Crystal record: Ba6SrMg2Ca3 (Imm2)

This crystal was modelled from Ba2SrCa (F-43m) by replacing 66.7% of the Sr by Mg in an ordered pattern.

Structure relaxed by PBEsol in a DFT program. Relaxed separately: the hybrid HSE06 and the machine-learned potential PET-OMAD-S.

Computing times, on virtual CPUs of a shared Intel Xeon server
Method | k-points | One run
PBEsol | 5×5×5 | 4 min on 1 CPU
r2SCAN | 5×5×5 | 1.9 min on 2 CPUs
HSE06 | 5×5×5 | 2.1 min on 12 CPUs
PET-OMAD-S | n/a | under 1 s on 1 CPU
One run is the wall time to compute the 12-atom cell from scratch, at fixed geometry with those k-points, plus any analysis of its bands, orbitals and charges, which differs between methods.

HSE06 tends to make a metal's bands too wide and its moments too large, so a GGA is often nearer to measurement. The density of states is a broadened average over interpolated bands, and can be 20% or more from the value at the Fermi level itself.

The crystal is orthorhombic (Imm2). Its primitive cell in fractional coordinates:
a, b, c = 6.289, 8.954, 10.917 Å; α, β, γ = 114.21°, 73.26°, 90°
Ca 0.1607 0.5976 0.6787
Ca 0.506 0.2522 0.988
Ca 0.8333 0.8982 0.3333
Sr 0.3333 0.1646 0.3333
Mg 0.6652 0.8367 0.6697
Mg 0.0015 0.5004 0.997
Ba 0.996 0.0031 0.0079
Ba 0.3333 0.6666 0.3333
Ba 0.6706 0.3285 0.6587
Ba 0.5075 0.7334 0.985
Ba 0.8333 0.437 0.3333
Ba 0.1592 0.0818 0.6817

At 0 K, PBEsol finds no imaginary vibration at the zone centre. In PBEsol it is unstable against its elements.

Formation energy (eV/atom): PBEsol gives 0.032, HSE06 gives 0.050, PET-OMAD-S gives 0.038
Volume per atom (Å³): PBEsol gives 44.33, HSE06 gives 49.49, PET-OMAD-S gives 44.26
Bulk modulus (GPa): PBEsol gives 13, PET-OMAD-S gives 12
Density of states within 0.4 eV of E_F (states/eV per atom): PBEsol gives 1.29, HSE06 gives 1.04
Shear modulus (GPa): PBEsol gives 7, PET-OMAD-S gives 6
Debye temperature from elasticity (K): PBEsol gives 137, PET-OMAD-S gives 129

It has no band gap in PBEsol. It has none in HSE06 either.